Relaxed structures: SrRuO3

A uniaxial stress strained SrRuO3 along [001]. Positive strain is tensile. The atoms and the rest of the lattice relaxed, so that the only stress is the imposed one.

SrRuO3 (I4/mcm), spin-polarized, relaxed in mBEEF (VASP):
{"group": "I4/mcm", "cell": {"a": 5.533, "c": 7.985}, "sites": [["O", "4a", 0, 0, 0.25], ["O", "8h", 0.2081, 0.2919, 0.5], ["Ru", "4c", 0, 0, 0], ["Sr", "4b", 0, 0.5, 0.25]]}

SrRuO3 (I4/mcm), -2% uniaxial strain along [001], spin-polarized, relaxed in r2SCAN (our DFT code):
{"group": "I4/mcm", "cell": {"a": 5.55, "c": 7.817}, "sites": [["O", "4a", 0, 0, 0.25], ["O", "8h", 0.2097, 0.2903, 0.5], ["Ru", "4c", 0, 0, 0], ["Sr", "4b", 0, 0.5, 0.25]]}

SrRuO3 (I4/mcm), -2% uniaxial strain along [001], spin-polarized, relaxed in PBEsol (our DFT code) (doubtful):
{"group": "I4/mcm", "cell": {"a": 5.521, "c": 7.745}, "sites": [["O", "4a", 0, 0, 0.25], ["O", "8h", 0.2051, 0.2949, 0.5], ["Ru", "4c", 0, 0, 0], ["Sr", "4b", 0, 0.5, 0.25]]}

SrRuO3 (I4/mcm), -2% uniaxial strain along [001], spin-polarized, relaxed in mBEEF (VASP):
{"group": "I4/mcm", "cell": {"a": 5.569, "c": 7.825}, "sites": [["O", "4a", 0, 0, 0.25], ["O", "8h", 0.2118, 0.2882, 0.5], ["Ru", "4c", 0, 0, 0], ["Sr", "4b", 0, 0.5, 0.25]]}

SrRuO3 (I4/mcm), -2% uniaxial strain along [001], spin-polarized, relaxed in HSE06 (our DFT code):
{"group": "I4/mcm", "cell": {"a": 5.53, "c": 7.768}, "sites": [["O", "4a", 0, 0, 0.25], ["O", "8h", 0.2138, 0.2862, 0.5], ["Ru", "4c", 0, 0, 0], ["Sr", "4b", 0, 0.5, 0.25]]}

SrRuO3 (I4/mcm), -1% uniaxial strain along [001], spin-polarized, relaxed in r2SCAN (our DFT code):
{"group": "I4/mcm", "cell": {"a": 5.532, "c": 7.897}, "sites": [["O", "4a", 0, 0, 0.25], ["O", "8h", 0.2075, 0.2925, 0.5], ["Ru", "4c", 0, 0, 0], ["Sr", "4b", 0, 0.5, 0.25]]}

SrRuO3 (I4/mcm), -1% uniaxial strain along [001], spin-polarized, relaxed in PBEsol (our DFT code):
{"group": "I4/mcm", "cell": {"a": 5.501, "c": 7.824}, "sites": [["O", "4a", 0, 0, 0.25], ["O", "8h", 0.2044, 0.2956, 0.5], ["Ru", "4c", 0, 0, 0], ["Sr", "4b", 0, 0.5, 0.25]]}

SrRuO3 (I4/mcm), -1% uniaxial strain along [001], spin-polarized, relaxed in mBEEF (VASP):
{"group": "I4/mcm", "cell": {"a": 5.551, "c": 7.905}, "sites": [["O", "4a", 0, 0, 0.25], ["O", "8h", 0.2099, 0.2901, 0.5], ["Ru", "4c", 0, 0, 0], ["Sr", "4b", 0, 0.5, 0.25]]}

SrRuO3 (I4/mcm), -1% uniaxial strain along [001], spin-polarized, relaxed in HSE06 (our DFT code):
{"group": "I4/mcm", "cell": {"a": 5.509, "c": 7.847}, "sites": [["O", "4a", 0, 0, 0.25], ["O", "8h", 0.2115, 0.2885, 0.5], ["Ru", "4c", 0, 0, 0], ["Sr", "4b", 0, 0.5, 0.25]]}

SrRuO3 (I4/mcm), +1% uniaxial strain along [001], spin-polarized, relaxed in r2SCAN (our DFT code):
{"group": "I4/mcm", "cell": {"a": 5.499, "c": 8.056}, "sites": [["O", "4a", 0, 0, 0.25], ["O", "8h", 0.2036, 0.2964, 0.5], ["Ru", "4c", 0, 0, 0], ["Sr", "4b", 0, 0.5, 0.25]]}

SrRuO3 (I4/mcm), +1% uniaxial strain along [001], spin-polarized, relaxed in PBEsol (our DFT code):
{"group": "I4/mcm", "cell": {"a": 5.466, "c": 7.982}, "sites": [["O", "4a", 0, 0, 0.25], ["O", "8h", 0.2015, 0.2985, 0.5], ["Ru", "4c", 0, 0, 0], ["Sr", "4b", 0, 0.5, 0.25]]}

SrRuO3 (I4/mcm), +1% uniaxial strain along [001], spin-polarized, relaxed in mBEEF (VASP):
{"group": "I4/mcm", "cell": {"a": 5.516, "c": 8.065}, "sites": [["O", "4a", 0, 0, 0.25], ["O", "8h", 0.2063, 0.2937, 0.5], ["Ru", "4c", 0, 0, 0], ["Sr", "4b", 0, 0.5, 0.25]]}

SrRuO3 (I4/mcm), +1% uniaxial strain along [001], spin-polarized, relaxed in HSE06 (our DFT code):
{"group": "I4/mcm", "cell": {"a": 5.473, "c": 8.005}, "sites": [["O", "4a", 0, 0, 0.25], ["O", "8h", 0.2071, 0.2929, 0.5], ["Ru", "4c", 0, 0, 0], ["Sr", "4b", 0, 0.5, 0.25]]}

SrRuO3 (I4/mcm), +2% uniaxial strain along [001], spin-polarized, relaxed in r2SCAN (our DFT code):
{"group": "I4/mcm", "cell": {"a": 5.482, "c": 8.136}, "sites": [["O", "4a", 0, 0, 0.25], ["O", "8h", 0.2017, 0.2983, 0.5], ["Ru", "4c", 0, 0, 0], ["Sr", "4b", 0, 0.5, 0.25]]}

SrRuO3 (I4/mcm), +2% uniaxial strain along [001], spin-polarized, relaxed in PBEsol (our DFT code):
{"group": "I4/mcm", "cell": {"a": 5.449, "c": 8.061}, "sites": [["O", "4a", 0, 0, 0.25], ["O", "8h", 0.1998, 0.3002, 0.5], ["Ru", "4c", 0, 0, 0], ["Sr", "4b", 0, 0.5, 0.25]]}

SrRuO3 (I4/mcm), +2% uniaxial strain along [001], spin-polarized, relaxed in mBEEF (VASP):
{"group": "I4/mcm", "cell": {"a": 5.499, "c": 8.145}, "sites": [["O", "4a", 0, 0, 0.25], ["O", "8h", 0.2045, 0.2955, 0.5], ["Ru", "4c", 0, 0, 0], ["Sr", "4b", 0, 0.5, 0.25]]}

SrRuO3 (I4/mcm), +2% uniaxial strain along [001], spin-polarized, relaxed in HSE06 (our DFT code):
{"group": "I4/mcm", "cell": {"a": 5.457, "c": 8.085}, "sites": [["O", "4a", 0, 0, 0.25], ["O", "8h", 0.2053, 0.2947, 0.5], ["Ru", "4c", 0, 0, 0], ["Sr", "4b", 0, 0.5, 0.25]]}

SrRuO3 (I4/mcm), +2% uniaxial strain along [001], other dimensions held, spin-polarized, relaxed in r2SCAN (our DFT code):
{"group": "I4/mcm", "cell": {"a": 5.515, "c": 8.136}, "sites": [["O", "4a", 0, 0, 0.25], ["O", "8h", 0.2033, 0.2967, 0.5], ["Ru", "4c", 0, 0, 0], ["Sr", "4b", 0, 0.5, 0.25]]}

SrRuO3 (I4/mcm), +2% uniaxial strain along [001], other dimensions held, spin-polarized, relaxed in PBEsol (our DFT code):
{"group": "I4/mcm", "cell": {"a": 5.483, "c": 8.061}, "sites": [["O", "4a", 0, 0, 0.25], ["O", "8h", 0.2014, 0.2986, 0.5], ["Ru", "4c", 0, 0, 0], ["Sr", "4b", 0, 0.5, 0.25]]}

SrRuO3 (I4/mcm), +2% uniaxial strain along [001], other dimensions held, spin-polarized, relaxed in mBEEF (VASP):
{"group": "I4/mcm", "cell": {"a": 5.533, "c": 8.145}, "sites": [["O", "4a", 0, 0, 0.25], ["O", "8h", 0.206, 0.294, 0.5], ["Ru", "4c", 0, 0, 0], ["Sr", "4b", 0, 0.5, 0.25]]}

SrRuO3 (I4/mcm), +2% uniaxial strain along [001], other dimensions held, spin-polarized, relaxed in HSE06 (our DFT code):
{"group": "I4/mcm", "cell": {"a": 5.49, "c": 8.085}, "sites": [["O", "4a", 0, 0, 0.25], ["O", "8h", 0.2071, 0.2929, 0.5], ["Ru", "4c", 0, 0, 0], ["Sr", "4b", 0, 0.5, 0.25]]}
